Relaxed structures: Sn4C9Si3

Biaxial strain was applied to Sn4C9Si3 in the (0001) plane. Positive strain is tensile. Indices refer to the conventional cell of the ordered crystal (P3m1). The atoms and the rest of the lattice relaxed, so that the only stress is the imposed one.

Sn4C9Si3 (P3m1), unstable to distortion according to a learned potential, relaxed in rVV10:
{"group": "P3m1", "cell": {"a": 2.991, "c": 27.55}, "sites": [["C", "1a", 0, 0, 0.0738], ["C", "1a", 0, 0, 0.3688], ["C", "1a", 0, 0, 0.4647], ["C", "1a", 0, 0, 0.5208], ["C", "1a", 0, 0, 0.6563], ["C", "1b", "1/3", "2/3", 0.0907], ["C", "1c", "2/3", "1/3", 0.3877], ["C", "1c", "2/3", "1/3", 0.4443], ["C", "1c", "2/3", "1/3", 0.7798], ["Si", "1b", "1/3", "2/3", 0.1618], ["Si", "1b", "1/3", "2/3", 0.5457], ["Si", "1b", "1/3", "2/3", 0.6331], ["Sn", "1a", 0, 0, 0.2855], ["Sn", "1a", 0, 0, 0.738], ["Sn", "1a", 0, 0, 0.9885], ["Sn", "1c", "2/3", "1/3", 0.8603]]}

Sn4C9Si3 (P3m1), +0.8% biaxial strain in the (0001) plane, relaxed in rVV10:
{"group": "P3m1", "cell": {"a": 3.015, "c": 27.517}, "sites": [["C", "1a", 0, 0, 0.0737], ["C", "1a", 0, 0, 0.3688], ["C", "1a", 0, 0, 0.4649], ["C", "1a", 0, 0, 0.5211], ["C", "1a", 0, 0, 0.6563], ["C", "1b", "1/3", "2/3", 0.0908], ["C", "1c", "2/3", "1/3", 0.3879], ["C", "1c", "2/3", "1/3", 0.4444], ["C", "1c", "2/3", "1/3", 0.7792], ["Si", "1b", "1/3", "2/3", 0.1618], ["Si", "1b", "1/3", "2/3", 0.5458], ["Si", "1b", "1/3", "2/3", 0.6333], ["Sn", "1a", 0, 0, 0.2855], ["Sn", "1a", 0, 0, 0.7381], ["Sn", "1a", 0, 0, 0.9885], ["Sn", "1c", "2/3", "1/3", 0.8598]]}

Sn4C9Si3 (P3m1), +1.6% biaxial strain in the (0001) plane, relaxed in rVV10:
{"group": "P3m1", "cell": {"a": 3.039, "c": 27.485}, "sites": [["C", "1a", 0, 0, 0.0736], ["C", "1a", 0, 0, 0.3687], ["C", "1a", 0, 0, 0.4652], ["C", "1a", 0, 0, 0.5214], ["C", "1a", 0, 0, 0.6562], ["C", "1b", "1/3", "2/3", 0.0909], ["C", "1c", "2/3", "1/3", 0.388], ["C", "1c", "2/3", "1/3", 0.4445], ["C", "1c", "2/3", "1/3", 0.7785], ["Si", "1b", "1/3", "2/3", 0.1618], ["Si", "1b", "1/3", "2/3", 0.5459], ["Si", "1b", "1/3", "2/3", 0.6335], ["Sn", "1a", 0, 0, 0.2855], ["Sn", "1a", 0, 0, 0.7383], ["Sn", "1a", 0, 0, 0.9886], ["Sn", "1c", "2/3", "1/3", 0.8592]]}

Sn4C9Si3 (P3m1), +2.4% biaxial strain in the (0001) plane, relaxed in rVV10:
{"group": "P3m1", "cell": {"a": 3.063, "c": 27.454}, "sites": [["C", "1a", 0, 0, 0.0735], ["C", "1a", 0, 0, 0.3687], ["C", "1a", 0, 0, 0.4655], ["C", "1a", 0, 0, 0.5217], ["C", "1a", 0, 0, 0.6562], ["C", "1b", "1/3", "2/3", 0.0911], ["C", "1c", "2/3", "1/3", 0.3882], ["C", "1c", "2/3", "1/3", 0.4445], ["C", "1c", "2/3", "1/3", 0.7778], ["Si", "1b", "1/3", "2/3", 0.1619], ["Si", "1b", "1/3", "2/3", 0.5461], ["Si", "1b", "1/3", "2/3", 0.6337], ["Sn", "1a", 0, 0, 0.2856], ["Sn", "1a", 0, 0, 0.7384], ["Sn", "1a", 0, 0, 0.9887], ["Sn", "1c", "2/3", "1/3", 0.8586]]}

Sn4C9Si3 (P3m1), +2.4% biaxial strain in the (0001) plane, other dimensions held, relaxed in rVV10:
{"group": "P3m1", "cell": {"a": 3.063, "c": 27.557}, "sites": [["C", "1a", 0, 0, 0.0734], ["C", "1a", 0, 0, 0.3693], ["C", "1a", 0, 0, 0.4657], ["C", "1a", 0, 0, 0.5218], ["C", "1a", 0, 0, 0.6559], ["C", "1b", "1/3", "2/3", 0.091], ["C", "1c", "2/3", "1/3", 0.3887], ["C", "1c", "2/3", "1/3", 0.4449], ["C", "1c", "2/3", "1/3", 0.7772], ["Si", "1b", "1/3", "2/3", 0.1616], ["Si", "1b", "1/3", "2/3", 0.5461], ["Si", "1b", "1/3", "2/3", 0.6335], ["Sn", "1a", 0, 0, 0.2864], ["Sn", "1a", 0, 0, 0.7379], ["Sn", "1a", 0, 0, 0.9888], ["Sn", "1c", "2/3", "1/3", 0.8577]]}
